Trigonal Cd2ZnS2Te from first principles

This crystal was derived from Cd2HgS2Te (P3m1; itself made from CdS by substitution) by replacing Hg by Zn.

Structure relaxed by PBEsol in the program VASP. Relaxed separately: the machine-learned potential PET-OMAD-S.

Computing times, on virtual CPUs of a shared Intel Xeon server
Method | k-points | One run
PBEsol (VASP) | 7×7×3 | 50 s on 1 CPU
r2SCAN+D4 (VASP) | 7×7×3 | 7 min on 1 CPU
PET-OMAD-S | n/a | under 1 s on 1 CPU
One run is the wall time to compute the 6-atom cell from scratch, at fixed geometry with those k-points, plus any analysis of its bands, orbitals and charges, which differs between methods.

The formation energy's elemental references include the S8 molecule.

Formation energy (eV/atom): PBEsol gives −0.482, PET-OMAD-S gives −0.497
Volume per atom (Å³): PBEsol gives 25.78, PET-OMAD-S gives 25.71
Bulk modulus (GPa): PBEsol gives 54, PET-OMAD-S gives 53
Shear modulus (GPa): PBEsol gives 17, PET-OMAD-S gives 18
Debye temperature from elasticity (K): PBEsol gives 208, PET-OMAD-S gives 213
Highest TO phonon at Γ (cm⁻¹): PBEsol gives 296, PET-OMAD-S gives 302

It has no band gap in PBEsol.

At 0 K, PBEsol finds no imaginary vibration at the zone centre.

The crystal is trigonal (P3m1). Its primitive cell in POSCAR format:
Cd2ZnS2Te
1.0
4.1458 0 0
-2.0729 3.5904 0
0 0 10.3906
S Cd Te Zn
2 2 1 1
Direct
0 0 0.7475
0.3333 0.6667 0.072
0 0 0.9912
0.3333 0.6667 0.312
0.6667 0.3333 0.4376
0.6667 0.3333 0.6896

Zn has 3 S at 2.47 and 1 Te at 2.62 Å.